Relaxed structures: MgLaLuO4

Hydrostatic pressure was applied to MgLaLuO4. The atoms and the lattice relaxed at each pressure.

MgLaLuO4 (I4mm), unstable to distortion according to a learned potential, relaxed in PBEsol (VASP):
{"group": "I4mm", "cell": {"a": 3.808, "c": 11.971}, "sites": [["La", "2a", 0, 0, 0.6414], ["Lu", "2a", 0, 0, 0.369], ["Mg", "2a", 0, 0, 0.9955], ["O", "2a", 0, 0, 0.1866], ["O", "2a", 0, 0, 0.8242], ["O", "4b", 0, 0.5, 0.4917]]}

MgLaLuO4 (I4mm), unstable to distortion according to a learned potential, relaxed in MS2 (VASP):
{"group": "I4mm", "cell": {"a": 3.811, "c": 11.984}, "sites": [["La", "2a", 0, 0, 0.6417], ["Lu", "2a", 0, 0, 0.3687], ["Mg", "2a", 0, 0, 0.9945], ["O", "2a", 0, 0, 0.1872], ["O", "2a", 0, 0, 0.8245], ["O", "4b", 0, 0.5, 0.4917]]}

MgLaLuO4 (I4mm), at 1.5 GPa, relaxed in PBEsol (VASP):
{"group": "I4mm", "cell": {"a": 3.795, "c": 11.941}, "sites": [["La", "2a", 0, 0, 0.6412], ["Lu", "2a", 0, 0, 0.3688], ["Mg", "2a", 0, 0, 0.9958], ["O", "2a", 0, 0, 0.1862], ["O", "2a", 0, 0, 0.8244], ["O", "4b", 0, 0.5, 0.4917]]}

MgLaLuO4 (I4mm), at 3 GPa, relaxed in PBEsol (VASP):
{"group": "I4mm", "cell": {"a": 3.781, "c": 11.911}, "sites": [["La", "2a", 0, 0, 0.6411], ["Lu", "2a", 0, 0, 0.3687], ["Mg", "2a", 0, 0, 0.9961], ["O", "2a", 0, 0, 0.1859], ["O", "2a", 0, 0, 0.8246], ["O", "4b", 0, 0.5, 0.4918]]}

MgLaLuO4 (I4mm), at 4.5 GPa, relaxed in PBEsol (VASP):
{"group": "I4mm", "cell": {"a": 3.769, "c": 11.883}, "sites": [["La", "2a", 0, 0, 0.641], ["Lu", "2a", 0, 0, 0.3686], ["Mg", "2a", 0, 0, 0.9964], ["O", "2a", 0, 0, 0.1856], ["O", "2a", 0, 0, 0.8248], ["O", "4b", 0, 0.5, 0.4918]]}

MgLaLuO4 (I4mm), at 6 GPa, relaxed in PBEsol (VASP):
{"group": "I4mm", "cell": {"a": 3.757, "c": 11.857}, "sites": [["La", "2a", 0, 0, 0.6409], ["Lu", "2a", 0, 0, 0.3685], ["Mg", "2a", 0, 0, 0.9967], ["O", "2a", 0, 0, 0.1853], ["O", "2a", 0, 0, 0.8249], ["O", "4b", 0, 0.5, 0.4918]]}

MgLaLuO4 (I4mm), at 6 GPa, relaxed in MS2 (VASP):
{"group": "I4mm", "cell": {"a": 3.76, "c": 11.861}, "sites": [["La", "2a", 0, 0, 0.6411], ["Lu", "2a", 0, 0, 0.368], ["Mg", "2a", 0, 0, 0.9963], ["O", "2a", 0, 0, 0.1852], ["O", "2a", 0, 0, 0.8254], ["O", "4b", 0, 0.5, 0.492]]}
